SnV2O6 (C2/c)

This crystal was built from SnNb2O6 (C2/c) by replacing Nb by V.

How was it computed?
The geometry is from r2SCAN (VASP, 520 eV cutoff) under symmetry constraints. Single-point runs followed with the hybrid HSE06 (VASP). Values from PBEsol (GPAW) follow a separate relaxation.

Computing times, on virtual CPUs of a shared Intel Xeon server
Method | k-points | One run
r2SCAN (VASP) | 5×5×4 | not given
PBEsol (GPAW) | 5×5×4 | 4.6 min on 8 CPUs
HSE06 (VASP) | 3×3×2 | not given
One run is the wall time to compute the 18-atom cell from scratch, at fixed geometry with those k-points, plus any analysis of its bands, orbitals and charges, which differs between methods.

Optical values are for the mean permittivity over polarisations, from direct transitions, broadened by 0.1 eV or more, and lack excitons, local fields and phonons. They have a k-mesh of their own (8×8×6), which can leave them a few per cent off. For HSE06 they come from the transitions of r2SCAN, all moved by the difference between the direct gaps, which can jump by a few tenths of an eV where that gap changes its k-point or its bands. The onset of absorption is not the band gap. In tests on known crystals, it was typically 23% too low in PBEsol and 8% too low in r2SCAN, but 9% too high with the hybrid HSE06.

Where are the atoms?
The crystal is monoclinic (C2/c). Its primitive cell in fractional coordinates:
a, b, c = 8.44, 8.44, 5.441 Å; α, β, γ = 92.94°, 92.94°, 31.78°
O 0.9919 0.1601 0.5921
O 0.0081 0.8399 0.4079
O 0.8399 0.0081 0.9079
O 0.1601 0.9919 0.0921
O 0.6803 0.6052 0.9055
O 0.3197 0.3948 0.0945
O 0.3948 0.3197 0.5945
O 0.6052 0.6803 0.4055
O 0.1697 0.2703 0.3509
O 0.8303 0.7297 0.6491
O 0.7297 0.8303 0.1491
O 0.2703 0.1697 0.8509
V 0.9322 0.413 0.6829
V 0.0678 0.587 0.3171
V 0.587 0.0678 0.8171
V 0.413 0.9322 0.1829
Sn 0.7574 0.2426 0.25
Sn 0.2426 0.7574 0.75

What does the calculation predict?
Method | Band gap (eV) | Formation energy (eV/atom) | Volume per atom (Å³) | Onset of strong absorption (10 per μm), in eV
r2SCAN | 0.44 | −2.271 | 11.32 | 1.00
HSE06 | 0.87 | n/a | n/a | 1.16
PBEsol | 0.35 | −2.076 | 11.23 | 0.93

In r2SCAN the gap is nearly direct; the valence edge is mainly O p, Sn s and V d; the conduction edge is mainly V d.

What is known of its stability?
At 0 K, the machine-learned potential PET-OMat-S finds no imaginary vibration in a supercell of 36 atoms.